Relaxed structures: CrNi6Sb

In CrNi6Sb, one Ni atom in 24 (next to 2 Cr, 8 Ni and 2 Sb) was replaced by Mn or Fe. All runs used one cell of 32 atoms, in which the atoms and the lattice relaxed.

Mn substituting for Ni (next to 2 Cr, 8 Ni and 2 Sb) in CrNi6Sb (P4/mmm), 1 in 24, spin-polarized, relaxed in r2SCAN:
32
Lattice="0 7.3387 0 -7.2536 0 0 3.6268 -3.6693 7.2268" pbc="T T T"
Cr -3.627 0.001 0.013
Cr -3.627 3.668 0.013
Ni -5.428 5.504 0
Ni -1.826 5.504 0
Ni -5.462 -0.02 1.732
Ni -1.792 -0.02 1.732
Ni -3.627 1.835 1.721
Mn 0 1.835 1.714
Ni -5.462 3.689 1.732
Ni -1.792 3.689 1.732
Ni -3.627 5.504 1.725
Ni 0 5.504 1.737
Ni -5.411 -1.835 3.619
Ni -1.842 -1.835 3.619
Sb -3.627 0.006 3.604
Ni -1.788 1.835 3.617
Ni 1.788 1.835 3.617
Sb -3.627 3.663 3.604
Sb 0 -0.047 3.669
Sb 0 3.716 3.669
Ni -3.627 -1.835 5.527
Ni 0 -1.835 5.514
Ni -1.81 0.003 5.5
Ni 1.81 0.003 5.5
Ni -3.627 1.835 5.454
Ni 0 1.835 5.508
Ni -1.81 3.667 5.5
Ni 1.81 3.667 5.5
Ni -1.829 -1.835 7.218
Ni 1.829 -1.835 7.218
Cr -3.627 0.09 7.162
Cr -3.627 3.58 7.162

Mn substituting for Ni (next to 2 Cr, 8 Ni and 2 Sb) in CrNi6Sb (P4/mmm), 1 in 24, spin-polarized, relaxed in PBEsol (doubtful):
32
Lattice="0 7.1932 0 -7.2253 0 0 3.6126 -3.5966 7.1419" pbc="T T T"
Cr 0 0.04 0.025
Cr -3.613 3.604 0.001
Cr 0 3.557 0.025
Ni -5.421 5.395 0.001
Ni -1.805 5.395 0.001
Cr -3.613 7.186 0.001
Mn 0 1.798 1.579
Ni -5.411 -0.002 1.684
Ni -1.814 -0.002 1.684
Ni -3.613 1.798 1.689
Ni -5.411 3.598 1.684
Ni -1.814 3.598 1.684
Ni -3.613 5.395 1.681
Ni 0 5.395 1.666
Ni -5.407 -1.798 3.571
Ni -1.818 -1.798 3.571
Sb -3.613 0.008 3.579
Sb 0 -0.015 3.582
Ni -1.785 1.798 3.564
Ni 1.785 1.798 3.564
Sb -3.613 3.588 3.579
Sb 0 3.612 3.582
Ni 0 -1.798 5.448
Ni -3.613 -1.798 5.475
Ni -1.809 0.004 5.466
Ni 1.809 0.004 5.466
Ni -3.613 1.798 5.452
Ni 0 1.798 5.47
Ni -1.809 3.593 5.466
Ni 1.809 3.593 5.466
Ni -1.77 -1.798 7.139
Ni 1.77 -1.798 7.139

Fe substituting for Ni (next to 2 Cr, 8 Ni and 2 Sb) in CrNi6Sb (P4/mmm), 1 in 24, spin-polarized, relaxed in r2SCAN:
32
Lattice="0 7.3369 0 -7.2444 0 0 3.6222 -3.6684 7.2169" pbc="T T T"
Cr -3.622 0.008 0.024
Ni -5.475 1.834 0.002
Ni -1.769 1.834 0.002
Cr -3.622 3.66 0.024
Ni -5.421 5.503 0.001
Ni -1.823 5.503 0.001
Ni -5.474 -0.015 1.732
Ni -1.77 -0.015 1.732
Ni -3.622 1.834 1.724
Fe 0 1.834 1.71
Ni -5.474 3.683 1.732
Ni -1.77 3.683 1.732
Ni -3.622 5.503 1.728
Ni 0 5.503 1.729
Ni -5.408 -1.834 3.608
Ni -1.837 -1.834 3.608
Sb -3.622 0.013 3.589
Ni -1.764 1.834 3.602
Ni 1.764 1.834 3.602
Sb -3.622 3.655 3.589
Sb 0 -0.047 3.665
Sb 0 3.715 3.665
Ni -3.622 1.834 5.434
Ni -3.622 -1.834 5.498
Ni 0 -1.834 5.52
Ni -1.808 0.001 5.492
Ni 1.808 0.001 5.492
Ni 0 1.834 5.509
Ni -1.808 3.667 5.492
Ni 1.808 3.667 5.492
Cr -3.622 0.081 7.154
Cr -3.622 3.588 7.154

Fe substituting for Ni (next to 2 Cr, 8 Ni and 2 Sb) in CrNi6Sb (P4/mmm), 1 in 24, spin-polarized, relaxed in PBEsol (doubtful):
32
Lattice="0 7.1873 0 -7.2193 0 0 3.6097 -3.5936 7.1359" pbc="T T T"
Cr 0 0.039 0.026
Ni -5.388 1.797 -0.001
Ni -1.832 1.797 -0.001
Cr -3.61 3.601 0
Cr 0 3.554 0.026
Ni -5.42 5.39 0.002
Ni -1.799 5.39 0.002
Cr -3.61 7.18 0
Fe 0 1.797 1.58
Ni -5.412 0.005 1.681
Ni -1.808 0.005 1.681
Ni -3.61 1.797 1.683
Ni -5.412 3.588 1.681
Ni -1.808 3.588 1.681
Ni -3.61 5.39 1.68
Ni 0 5.39 1.674
Ni -5.407 -1.797 3.569
Ni -1.813 -1.797 3.569
Sb -3.61 0.007 3.574
Sb 0 -0.008 3.574
Ni -1.785 1.797 3.558
Ni 1.785 1.797 3.558
Sb -3.61 3.587 3.574
Sb 0 3.602 3.574
Ni 0 -1.797 5.448
Ni -3.61 -1.797 5.466
Ni -1.808 0.004 5.462
Ni 1.808 0.004 5.462
Ni -3.61 1.797 5.456
Ni 0 1.797 5.465
Ni -1.808 3.59 5.462
Ni 1.808 3.59 5.462
